Computed properties of Al3N2As (P63mc)

This crystal was derived from Ga3N2As (P63mc; itself made from GaN by substitution) by replacing Ga by Al.

The geometry is from r2SCAN (our DFT code, 500 eV cutoff) under symmetry constraints. Values from PBEsol (our DFT code), the machine-learned potential PET-OMAD-S and LDA (VASP) follow a separate relaxation.

Computing times, on virtual CPUs of a shared AMD EPYC server
Method | k-points | One run
r2SCAN (our DFT code) | 10×10×2 | 50 s on 1 CPU
r2SCAN (VASP) | 10×10×2 | not given
PBEsol (our DFT code) | 10×10×2 | 18 s on 1 CPU
LDA (VASP) | 10×10×2 | not given
r2SCAN+rVV10 (VASP) | 10×10×2 | not given
mTASK (VASP) | 10×10×2 | not given
sX-LDA (VASP) | 6×6×1 | not given
HSE06 (VASP) | 10×10×2 | not given
PET-OMAD-S | n/a | under 1 s on 1 CPU
One run is the wall time to compute the 12-atom cell from scratch, at fixed geometry with those k-points, plus any analysis of its bands, orbitals and charges, which differs between methods. HSE06 (VASP) takes its exact exchange from every second k-point along each axis.

The density of states is a broadened average over interpolated bands, and can be 20% or more from the value at the Fermi level itself.

Property | r2SCAN | PBEsol | PET-OMAD-S | LDA
Formation energy (eV/atom) | −0.875 | −0.759 | −0.789 | −0.936
Volume per atom (Å³) | 13.82 | 13.78 | 13.75 | 13.53
Bulk modulus (GPa) | n/a | 121 | 124 | n/a
Density of states within 0.4 eV of E_F (states/eV per atom) | 0.08 | 0.18 | n/a | 0.19
Highest phonon at Γ (cm⁻¹) | n/a | 690 | 693 | n/a

It has no band gap in r2SCAN. It has none in HSE06 either.

At 0 K, PBEsol finds no imaginary vibration at the zone centre.

The crystal is hexagonal (P63mc). Its primitive cell in fractional coordinates:
a, b, c = 3.371, 3.371, 16.859 Å; α, β, γ = 90°, 90°, 120°
N 0.6667 0.3333 0.3052
N 0.3333 0.6667 0.4466
N 0.6667 0.3333 0.9466
N 0.3333 0.6667 0.8052
Al 0.6667 0.3333 0.1927
Al 0.3333 0.6667 0.3345
Al 0.6667 0.3333 0.4753
Al 0.3333 0.6667 0.6927
Al 0.6667 0.3333 0.8345
Al 0.3333 0.6667 0.9753
As 0.3333 0.6667 0.1207
As 0.6667 0.3333 0.6207